Relaxed structures: CsLi3S2

In CsLi3S2, a fraction x of the Li atoms was replaced by Au. Every composition used one cell of 6 atoms with 3 of these sites, and the atoms and the lattice relaxed.

CsLi3S2 (P-3m1), relaxed in PBE (GPAW):
{"group": "P-3m1", "cell": {"a": 5.931, "c": 6.696}, "sites": [["Cs", "1b", 0, 0, 0.5], ["Li", "3e", 0, 0.5, 0], ["S", "2d", "1/3", "2/3", 0.7834]]}
